Relaxed structures: Y2Sc2InN5

One point defect at a time was put into Y2Sc2InN5: N vacancy (next to 1 In, 3 Sc and 2 Y); Y vacancy; Sc-on-Y antisite. The perfect cell has 30 atoms. Its lattice was held, and the atoms relaxed.

Y2Sc2InN5 (C2/m), relaxed in PBE:
{"group": "C2/m", "cell": {"a": 10.943, "b": 3.339, "c": 8.193, "beta": 118.69}, "sites": [["In", "2a", 0, 0, 0], ["N", "2c", 0, 0, 0.5], ["N", "4i", 0.0942, 0.5, 0.8923], ["N", "4i", 0.2039, 0, 0.3185], ["Sc", "4i", 0.1033, 0.5, 0.4032], ["Y", "4i", 0.1983, 0, 0.7942]]}

A neutral N vacancy (next to 1 In, 3 Sc and 2 Y) in Y2Sc2InN5 (C2/m), 30-atom cell, relaxed in PBE:
29
Lattice="-5.4715 -5.0081 -0.0177 -5.4715 5.0081 -0.0177 3.9563 0 -7.1743" pbc="T T T"
In -1.499 -1.674 -7.172
In -1.499 1.674 -7.172
In -6.905 0 -6.995
N -2.983 0 -6.456
N -3.02 -3.308 -6.426
N -3.02 3.308 -6.426
Y -4.481 -1.704 -5.771
Y -4.481 1.704 -5.771
Y 0.957 0 -5.683
N -0.564 -1.686 -4.94
N -0.564 1.686 -4.94
Sc -2.076 -3.222 -4.265
Sc -1.995 0 -4.29
Sc -2.076 3.222 -4.265
N -3.496 -1.656 -3.622
N 1.994 0 -3.62
N -3.496 1.656 -3.622
Sc -5.008 -3.335 -2.904
Sc -5.008 3.335 -2.904
Sc -4.927 0 -2.758
N -6.442 -1.652 -2.38
N -6.442 1.652 -2.38
N -0.965 0 -2.306
Y -2.423 -1.66 -1.47
Y -7.963 0 -1.546
Y -2.423 1.66 -1.47
N -4.013 -3.31 -0.805
N -4.018 0 -0.824
N -4.013 3.31 -0.805

A neutral Sc-on-Y antisite in Y2Sc2InN5 (C2/m), 30-atom cell, relaxed in PBE:
30
Lattice="-5.4715 -5.0081 -0.0177 -5.4715 5.0081 -0.0177 3.9563 0 -7.1743" pbc="T T T"
In -1.488 -1.69 -7.181
In -6.959 0.02 -7.198
In -1.529 1.669 -7.171
N -2.977 -3.339 -6.441
N -3.015 0.054 -6.384
N -3.015 3.285 -6.384
Y -4.497 -1.648 -5.725
Y 0.975 -0.022 -5.707
Sc -4.467 1.669 -5.672
N -5.976 0.054 -4.952
N -0.505 -1.723 -4.935
N -0.543 1.669 -4.895
Sc -1.944 -3.339 -4.316
Sc -2.007 0.012 -4.307
Sc -2.007 3.327 -4.307
N -3.509 1.669 -3.666
N -3.494 -1.658 -3.606
N -3.494 4.996 -3.606
Sc -5.013 -3.339 -2.931
Sc -5.013 0 -2.931
Sc -5.013 3.339 -2.931
N -6.447 -1.67 -2.316
N -0.975 0.001 -2.298
N -6.443 1.669 -2.317
Y -2.489 -1.683 -1.467
Y -7.961 0.014 -1.485
Y -2.495 1.669 -1.49
N -4.025 0.002 -0.786
N -4.025 3.337 -0.786
N -3.99 -3.339 -0.731
